Relaxed structures: Mg2SnSiO6

In Mg2SnSiO6, one Si atom in 4 was replaced by B, In or Sb. All runs used one cell of 40 atoms, in which the atoms and the lattice relaxed.

In substituting for Si in Mg2SnSiO6 (R3), 1 in 4, spin-polarized, relaxed in r2SCAN:
{"group": "R3", "cell": {"a": 10.198, "c": 13.874}, "sites": [["In", "3a", 0, 0, 0.8552], ["Mg", "3a", 0, 0, 0.3576], ["Mg", "3a", 0, 0, 0.6418], ["Mg", "9b", 0.1669, 0.8308, 0.6947], ["Mg", "9b", 0.1682, 0.8278, 0.9745], ["O", "9b", 0.0044, 0.6429, 0.7606], ["O", "9b", 0.0227, 0.3467, 0.2403], ["O", "9b", 0.0258, 0.1934, 0.0898], ["O", "9b", 0.0272, 0.8543, 0.2452], ["O", "9b", 0.158, 0.6797, 0.2422], ["O", "9b", 0.1587, 0.006, 0.7473], ["O", "9b", 0.1656, 0.6933, 0.5883], ["O", "9b", 0.1741, 0.4769, 0.0889], ["Si", "9b", 0.0017, 0.5013, 0.8447], ["Sn", "3a", 0, 0, 0.1494], ["Sn", "9b", 0.0086, 0.5041, 0.1489]]}

In substituting for Si in Mg2SnSiO6 (R3), 1 in 4, spin-polarized, relaxed in PBE:
{"group": "R3", "cell": {"a": 10.319, "c": 14.061}, "sites": [["In", "3a", 0, 0, 0.8556], ["Mg", "3a", 0, 0, 0.3591], ["Mg", "3a", 0, 0, 0.6416], ["Mg", "9b", 0.1675, 0.8302, 0.6962], ["Mg", "9b", 0.1678, 0.8272, 0.9738], ["O", "9b", 0.0039, 0.6426, 0.7605], ["O", "9b", 0.0225, 0.3455, 0.2397], ["O", "9b", 0.0269, 0.1936, 0.0897], ["O", "9b", 0.0271, 0.8538, 0.245], ["O", "9b", 0.1585, 0.0054, 0.7473], ["O", "9b", 0.159, 0.6806, 0.2415], ["O", "9b", 0.1661, 0.6942, 0.5889], ["O", "9b", 0.1736, 0.4762, 0.0884], ["Si", "9b", 0.0017, 0.5015, 0.8443], ["Sn", "3a", 0, 0, 0.1501], ["Sn", "9b", 0.0084, 0.5038, 0.1492]]}

Sb substituting for Si in Mg2SnSiO6 (R3), 1 in 4, spin-polarized, relaxed in r2SCAN:
{"group": "R3", "cell": {"a": 10.224, "c": 13.829}, "sites": [["Mg", "3a", 0, 0, 0.3559], ["Mg", "3a", 0, 0, 0.6378], ["Mg", "9b", 0.1651, 0.8315, 0.6945], ["Mg", "9b", 0.1708, 0.8282, 0.9746], ["O", "9b", 0.0041, 0.6419, 0.7601], ["O", "9b", 0.0229, 0.3489, 0.2409], ["O", "9b", 0.0245, 0.1936, 0.0892], ["O", "9b", 0.0281, 0.8557, 0.2448], ["O", "9b", 0.1547, 0.0061, 0.7515], ["O", "9b", 0.1588, 0.6805, 0.2431], ["O", "9b", 0.1617, 0.6905, 0.5866], ["O", "9b", 0.1743, 0.4773, 0.088], ["Sb", "3a", 0, 0, 0.8561], ["Si", "9b", 0.0015, 0.5003, 0.8455], ["Sn", "3a", 0, 0, 0.1475], ["Sn", "9b", 0.0129, 0.5073, 0.1488]]}

Sb substituting for Si in Mg2SnSiO6 (R3), 1 in 4, spin-polarized, relaxed in PBE:
{"group": "R3", "cell": {"a": 10.337, "c": 14.029}, "sites": [["Mg", "3a", 0, 0, 0.3573], ["Mg", "3a", 0, 0, 0.6363], ["Mg", "9b", 0.1665, 0.831, 0.6956], ["Mg", "9b", 0.1705, 0.828, 0.9743], ["O", "9b", 0.0044, 0.6425, 0.7603], ["O", "9b", 0.0228, 0.3482, 0.2404], ["O", "9b", 0.0257, 0.1939, 0.0895], ["O", "9b", 0.0281, 0.8551, 0.2452], ["O", "9b", 0.1558, 0.006, 0.7501], ["O", "9b", 0.1583, 0.6805, 0.2426], ["O", "9b", 0.165, 0.6912, 0.5876], ["O", "9b", 0.1745, 0.4768, 0.0879], ["Sb", "3a", 0, 0, 0.8543], ["Si", "9b", 0.0017, 0.5006, 0.8454], ["Sn", "3a", 0, 0, 0.1486], ["Sn", "9b", 0.0129, 0.5069, 0.149]]}
